Relaxed structures: Na2H6PtO6

Sheets with different numbers of (0001) layers were taken from layered Na2H6PtO6, stacked as in the bulk. Each sheet stands free in vacuum, and its atoms and in-plane lattice relaxed.

Na2H6PtO6 (P-3), relaxed in HSE06+D3 (VASP):
{"group": "P-3", "cell": {"a": 5.78, "c": 4.542}, "sites": [["H", "6g", 0.145, 0.33, 0.4058], ["Na", "2d", "1/3", "2/3", 0.9451], ["O", "6g", 0.0198, 0.2984, 0.2464], ["Pt", "1a", 0, 0, 0]]}

Na2H6PtO6 (P-3), relaxed in rVV10 (our DFT code):
{"group": "P-3", "cell": {"a": 5.854, "c": 4.565}, "sites": [["H", "6g", 0.1445, 0.3338, 0.4102], ["Na", "2d", "1/3", "2/3", 0.9458], ["O", "6g", 0.0194, 0.3034, 0.2493], ["Pt", "1a", 0, 0, 0]]}

Na2H6PtO6 (P-3), relaxed in vdW-DF-cx (SIESTA):
{"group": "P-3", "cell": {"a": 5.892, "c": 4.371}, "sites": [["H", "6g", 0.1434, 0.3251, 0.4295], ["Na", "2d", "1/3", "2/3", 0.957], ["O", "6g", 0.0159, 0.2962, 0.2582], ["Pt", "1a", 0, 0, 0]]}

A sheet of Na2H6PtO6 (P-3), 1 layer, relaxed in HSE06+D3 (VASP):
15
Lattice="5.7133 0 0 -2.8566 4.9479 0 0 0 16.7454" pbc="T T F"
H 0.015 1.593 6.532
H -1.485 4.139 6.532
H 1.47 4.164 6.532
O 0.68 1.488 7.221
O -1.908 3.615 7.221
O 1.228 4.792 7.221
Na 2.857 1.649 8.001
Pt 0 0 8.373
Na 0 3.299 8.744
O 1.629 0.155 9.525
O 4.764 1.333 9.525
O 2.177 3.46 9.525
H 1.387 0.784 10.213
H 4.341 0.809 10.213
H 2.842 3.355 10.213

A sheet of Na2H6PtO6 (P-3), 1 layer, relaxed in rVV10 (our DFT code):
15
Lattice="5.7567 0 0 -2.8784 4.9855 0 0 0 16.7454" pbc="T T F"
H 0.019 1.621 6.503
H -1.484 4.158 6.503
H 1.465 4.192 6.503
O 0.696 1.528 7.199
O -1.903 3.619 7.199
O 1.208 4.824 7.199
Na 2.878 1.662 7.997
Pt 0 0 8.373
Na 0 3.324 8.748
O 1.671 0.161 9.547
O 4.782 1.366 9.547
O 2.183 3.458 9.547
H 1.414 0.794 10.242
H 4.362 0.827 10.242
H 2.859 3.364 10.242

A sheet of Na2H6PtO6 (P-3), 1 layer, relaxed in r2SCAN+D3(BJ) (our DFT code):
15
Lattice="5.6793 0 0 -2.8396 4.9184 0 0 0 16.7454" pbc="T T F"
H -0.001 1.595 6.538
H -1.458 4.121 6.538
H 1.458 4.12 6.538
O 0.678 1.497 7.214
O -1.882 3.582 7.214
O 1.204 4.757 7.214
Na 2.84 1.639 8.007
Pt 0 0 8.373
Na 0 3.279 8.739
O 1.636 0.161 9.531
O 4.722 1.336 9.531
O 2.161 3.421 9.531
H 1.381 0.798 10.208
H 4.297 0.797 10.208
H 2.84 3.323 10.208

A sheet of Na2H6PtO6 (P-3), 1 layer, relaxed in vdW-DF-cx (SIESTA):
15
Lattice="5.761 0 0 -2.8805 4.9891 0 0 0 16.7454" pbc="T T F"
H -0.019 1.565 6.498
H -1.516 4.223 6.498
H 1.535 4.19 6.498
O 0.678 1.494 7.195
O -1.925 3.654 7.195
O 1.247 4.829 7.195
Na 2.88 1.663 8.033
Pt 0 0 8.373
Na 0 3.326 8.712
O 1.633 0.16 9.55
O 4.806 1.335 9.55
O 2.202 3.495 9.55
H 1.346 0.799 10.247
H 4.396 0.766 10.247
H 2.899 3.424 10.247

A sheet of Na2H6PtO6 (P-3), 2 layers, relaxed in HSE06+D3 (VASP):
30
Lattice="5.7365 0 0 -2.8682 4.9679 0 0 0 21.3101" pbc="T T F"
H 0.033 1.56 6.508
H -1.534 4.159 6.508
H 1.5 4.217 6.508
O 0.694 1.474 7.203
O -1.939 3.63 7.203
O 1.245 4.832 7.203
Na 2.868 1.656 7.999
Pt 0 0 8.367
Na 0 3.312 8.624
O 1.665 0.132 9.484
O 4.789 1.376 9.484
O 2.15 3.46 9.484
H 1.482 0.763 10.201
H 4.334 0.902 10.201
H 2.788 3.303 10.201
H 0.08 1.665 11.109
H -1.466 4.066 11.109
H 1.386 4.205 11.109
O 0.718 1.508 11.826
O -1.921 3.592 11.826
O 1.203 4.835 11.826
Na 2.868 1.656 12.686
Pt 0 0 12.944
Na 0 3.312 13.312
O 1.623 0.136 14.107
O 4.807 1.338 14.107
O 2.174 3.494 14.107
H 1.368 0.751 14.802
H 4.402 0.809 14.802
H 2.835 3.408 14.802

A sheet of Na2H6PtO6 (P-3), 2 layers, relaxed in rVV10 (our DFT code):
30
Lattice="5.8005 0 0 -2.9003 5.0234 0 0 0 21.3101" pbc="T T F"
H 0.051 1.575 6.477
H -1.562 4.191 6.477
H 1.51 4.28 6.477
O 0.717 1.509 7.186
O -1.952 3.648 7.186
O 1.235 4.889 7.186
Na 2.9 1.674 7.987
Pt 0 0 8.376
Na 0 3.349 8.605
O 1.721 0.131 9.504
O 4.826 1.425 9.504
O 2.153 3.467 9.504
H 1.533 0.773 10.231
H 4.365 0.941 10.231
H 2.803 3.309 10.231
H 0.097 1.714 11.079
H -1.464 4.082 11.079
H 1.367 4.251 11.079
O 0.747 1.556 11.806
O -1.926 3.598 11.806
O 1.179 4.892 11.806
Na 2.9 1.674 12.706
Pt 0 0 12.935
Na 0 3.349 13.323
O 1.665 0.134 14.124
O 4.852 1.375 14.124
O 2.184 3.514 14.124
H 1.39 0.743 14.834
H 4.462 0.832 14.834
H 2.849 3.448 14.834

A sheet of Na2H6PtO6 (P-3), 2 layers, relaxed in r2SCAN+D3(BJ) (our DFT code):
30
Lattice="5.7158 0 0 -2.8579 4.95 0 0 0 21.3101" pbc="T T F"
H 0.026 1.555 6.524
H -1.524 4.15 6.524
H 1.498 4.195 6.524
O 0.697 1.48 7.212
O -1.925 3.606 7.212
O 1.227 4.814 7.212
Na 2.858 1.65 8.013
Pt 0 0 8.383
Na 0 3.3 8.624
O 1.682 0.133 9.498
O 4.76 1.39 9.498
O 2.132 3.427 9.498
H 1.492 0.766 10.214
H 4.306 0.909 10.214
H 2.775 3.275 10.214
H 0.083 1.675 11.096
H -1.448 4.041 11.096
H 1.366 4.184 11.096
O 0.726 1.523 11.812
O -1.902 3.56 11.812
O 1.176 4.817 11.812
Na 2.858 1.65 12.686
Pt 0 0 12.927
Na 0 3.3 13.297
O 1.63 0.136 14.098
O 4.783 1.344 14.098
O 2.16 3.47 14.098
H 1.36 0.755 14.786
H 4.382 0.8 14.786
H 2.831 3.395 14.786

A sheet of Na2H6PtO6 (P-3), 2 layers, relaxed in vdW-DF-cx (SIESTA):
30
Lattice="5.8162 0 0 -2.9081 5.037 0 0 0 21.3101" pbc="T T F"
H 0.008 1.522 6.579
H -1.594 4.269 6.579
H 1.586 4.283 6.579
O 0.701 1.475 7.282
O -1.981 3.692 7.282
O 1.28 4.907 7.282
Na 2.908 1.679 8.118
Pt 0 0 8.474
Na 0 3.358 8.66
O 1.699 0.131 9.594
O 4.854 1.406 9.594
O 2.172 3.501 9.594
H 1.484 0.785 10.337
H 4.395 0.893 10.337
H 2.845 3.359 10.337
H 0.063 1.678 10.973
H -1.487 4.144 10.973
H 1.424 4.252 10.973
O 0.736 1.536 11.716
O -1.946 3.631 11.716
O 1.21 4.906 11.716
Na 2.908 1.679 12.65
Pt 0 0 12.836
Na 0 3.358 13.192
O 1.628 0.13 14.028
O 4.889 1.345 14.028
O 2.207 3.562 14.028
H 1.322 0.754 14.731
H 4.502 0.768 14.731
H 2.9 3.515 14.731
